Relaxed structures: Fe3PtPdNi7

One point defect at a time was put into Fe3PtPdNi7: Pd-on-Fe antisite (next to 10 Ni and 2 Pt); Pt vacancy. The perfect cell has 48 atoms. Its lattice was held, and the atoms relaxed.

A neutral Pd-on-Fe antisite (next to 10 Ni and 2 Pt) in Fe3PtPdNi7 (Pmm2), 48-atom cell, spin-polarized, relaxed in r2SCAN:
{"group": "Fmm2", "cell": {"a": 7.239, "b": 14.436, "c": 21.582}, "sites": [["Fe", "4a", 0, 0, 0.0006], ["Fe", "4a", 0, 0, 0.1708], ["Fe", "4a", 0, 0, 0.3287], ["Fe", "4a", 0, 0, 0.5003], ["Fe", "4a", 0, 0, 0.6721], ["Fe", "8c", 0, 0.2491, 0.0003], ["Fe", "8c", 0, 0.2497, 0.671], ["Fe", "8c", 0, 0.2498, 0.3287], ["Ni", "8b", 0.25, 0.25, 0.2492], ["Ni", "8c", 0, 0.1249, 0.0855], ["Ni", "8c", 0, 0.1251, 0.5858], ["Ni", "8c", 0, 0.1254, 0.917], ["Ni", "8c", 0, 0.1257, 0.2492], ["Ni", "8c", 0, 0.1261, 0.415], ["Ni", "8c", 0, 0.1289, 0.7481], ["Ni", "8d", 0.2419, 0, 0.2477], ["Ni", "16e", 0.2445, 0.1264, 0.3292], ["Ni", "16e", 0.2492, 0.1255, 0.5007], ["Ni", "16e", 0.2495, 0.1254, 0.1702], ["Pd", "4a", 0, 0, 0.827], ["Pd", "8b", 0.25, 0.25, 0.0855], ["Pd", "8d", 0.2493, 0, 0.5858], ["Pt", "8b", 0.25, 0.25, 0.415], ["Pt", "8d", 0.2457, 0, 0.4165]]}

A neutral Pd-on-Fe antisite (next to 10 Ni and 2 Pt) in Fe3PtPdNi7 (Pmm2), 48-atom cell, spin-polarized, relaxed in PBEsol:
{"group": "Fmm2", "cell": {"a": 7.183, "b": 14.288, "c": 21.433}, "sites": [["Fe", "4a", 0, 0, 0.0007], ["Fe", "4a", 0, 0, 0.1707], ["Fe", "4a", 0, 0, 0.3286], ["Fe", "4a", 0, 0, 0.5004], ["Fe", "4a", 0, 0, 0.672], ["Fe", "8c", 0, 0.2491, 0.0004], ["Fe", "8c", 0, 0.2496, 0.6709], ["Fe", "8c", 0, 0.25, 0.3286], ["Ni", "8b", 0.25, 0.25, 0.2493], ["Ni", "8c", 0, 0.1248, 0.0855], ["Ni", "8c", 0, 0.125, 0.586], ["Ni", "8c", 0, 0.1256, 0.9172], ["Ni", "8c", 0, 0.1258, 0.2491], ["Ni", "8c", 0, 0.1261, 0.4151], ["Ni", "8c", 0, 0.1288, 0.7478], ["Ni", "8d", 0.2419, 0, 0.2475], ["Ni", "16e", 0.2439, 0.1265, 0.3291], ["Ni", "16e", 0.2491, 0.1255, 0.5008], ["Ni", "16e", 0.2494, 0.1254, 0.1702], ["Pd", "4a", 0, 0, 0.8273], ["Pd", "8b", 0.25, 0.25, 0.0856], ["Pd", "8d", 0.2493, 0, 0.5858], ["Pt", "8b", 0.25, 0.25, 0.4149], ["Pt", "8d", 0.2455, 0, 0.4165]]}

A neutral Pt vacancy in Fe3PtPdNi7 (Pmm2), 48-atom cell, spin-polarized, relaxed in r2SCAN:
{"group": "Fmm2", "cell": {"a": 7.239, "b": 14.436, "c": 21.582}, "sites": [["Fe", "8b", 0.25, 0.25, 0.0786], ["Fe", "8b", 0.25, 0.25, 0.2503], ["Fe", "8b", 0.25, 0.25, 0.4215], ["Fe", "8d", 0.2381, 0, 0.0826], ["Fe", "8d", 0.2383, 0, 0.2459], ["Fe", "8d", 0.2498, 0, 0.9211], ["Ni", "4a", 0, 0, 0.0007], ["Ni", "4a", 0, 0, 0.501], ["Ni", "8c", 0, 0.1233, 0.2487], ["Ni", "8c", 0, 0.1235, 0.0806], ["Ni", "8c", 0, 0.1244, 0.9205], ["Ni", "8c", 0, 0.1245, 0.4209], ["Ni", "8c", 0, 0.1247, 0.5798], ["Ni", "8c", 0, 0.1249, 0.7495], ["Ni", "8c", 0, 0.2499, 0.9998], ["Ni", "16e", 0.2449, 0.1229, 0.1645], ["Ni", "16e", 0.2498, 0.1243, 0.0006], ["Ni", "16e", 0.2499, 0.1248, 0.3348], ["Pd", "4a", 0, 0, 0.3348], ["Pd", "4a", 0, 0, 0.8339], ["Pd", "8c", 0, 0.25, 0.3357], ["Pt", "4a", 0, 0, 0.6646], ["Pt", "8c", 0, 0.2491, 0.1647]]}

A neutral Pt vacancy in Fe3PtPdNi7 (Pmm2), 48-atom cell, spin-polarized, relaxed in PBEsol:
{"group": "Fmm2", "cell": {"a": 7.183, "b": 14.288, "c": 21.433}, "sites": [["Fe", "8b", 0.25, 0.25, 0.0786], ["Fe", "8b", 0.25, 0.25, 0.2502], ["Fe", "8b", 0.25, 0.25, 0.4215], ["Fe", "8d", 0.2391, 0, 0.2464], ["Fe", "8d", 0.2394, 0, 0.0822], ["Fe", "8d", 0.2498, 0, 0.9211], ["Ni", "4a", 0, 0, 0.0005], ["Ni", "4a", 0, 0, 0.5013], ["Ni", "8c", 0, 0.1229, 0.2484], ["Ni", "8c", 0, 0.1229, 0.0809], ["Ni", "8c", 0, 0.1245, 0.9205], ["Ni", "8c", 0, 0.1246, 0.421], ["Ni", "8c", 0, 0.1248, 0.5798], ["Ni", "8c", 0, 0.1249, 0.7494], ["Ni", "8c", 0, 0.2497, 0.0001], ["Ni", "16e", 0.2437, 0.1223, 0.1645], ["Ni", "16e", 0.2496, 0.1243, 0.0006], ["Ni", "16e", 0.2498, 0.1248, 0.3349], ["Pd", "4a", 0, 0, 0.3349], ["Pd", "4a", 0, 0, 0.8337], ["Pd", "8c", 0, 0.2498, 0.3354], ["Pt", "4a", 0, 0, 0.6646], ["Pt", "8c", 0, 0.2495, 0.1646]]}
